Orthorhombic Ti2PtSiGe from first principles

This crystal was modelled from Ti2PtSi2 (P4/mbm) by replacing 50% of the Si by Ge in an ordered pattern, then rearranging the Si and Ge atoms into a pattern of space group Immm.

Our DFT code relaxed the cell in r2SCAN, with our DFT code's soft PAW datasets, plane waves to 500 eV, Gaussian smearing of 0.1 eV. That geometry also served for the hybrid HSE06 (our DFT code). A copy was also relaxed with PBEsol (our DFT code).

Computing times, on virtual CPUs of a shared AMD EPYC server
Method | k-points | One run
r2SCAN (our DFT code) | 5×5×5 | 2 min on 1 CPU
r2SCAN (GPAW) | 5×5×5 | not given
PBEsol (our DFT code) | 5×5×5 | 80 s on 1 CPU
r2SCAN+SOC (our DFT code) | 5×5×5 | 2.7 min on 4 CPUs
HSE06 (our DFT code) | 5×5×5 | 83 s on 12 CPUs
HISS+SOC (our DFT code) | 5×5×5 | 18 min on 16 CPUs
One run is the wall time to compute the 20-atom cell from scratch, at fixed geometry with those k-points, plus any analysis of its bands, orbitals and charges, which differs between methods.

HSE06 tends to make a metal's bands too wide and its moments too large, so a GGA is often nearer to measurement. The density of states is a broadened average over interpolated bands, and can be 20% or more from the value at the Fermi level itself. The k-mesh alone can make changes of about 3% in the density of states, so its trend here is hardly resolved. A review of the runs doubts the density of states, as the average over energy may be far from the value at the Fermi level itself, and can even change the other way.

{"space_group": "Immm (No. 71)", "abc_angstrom": [7.657, 8.909, 8.917], "angles": [90, 90, 90], "sites": [["Si", "4h", 0.5, 0.1294, 0], ["Ge", "4g", 0, 0.137, 0], ["Si", "4i", 0, 0, 0.3689], ["Ge", "4j", 0, 0.5, 0.1354], ["Ti", "8n", 0.2544, 0.332, 0], ["Ti", "8m", 0.2521, 0, 0.1679], ["Pt", "8l", 0, 0.2458, 0.2606]]}

At 0 K, PBEsol finds no imaginary vibration at the zone centre.

Property | r2SCAN | HSE06 | PBEsol
Formation energy (eV/atom) | −0.825 | n/a | −0.850
Volume per atom (Å³) | 15.21 | n/a | 14.96
Bulk modulus (GPa) | n/a | n/a | 172
Density of states within 0.4 eV of E_F (states/eV per atom) | 0.60 | 0.41 | 0.64
Shear modulus (GPa) | n/a | n/a | 93

It has no band gap in r2SCAN, and the states at the Fermi level are mainly Ti d. It has none in HSE06 or HISS+SOC either.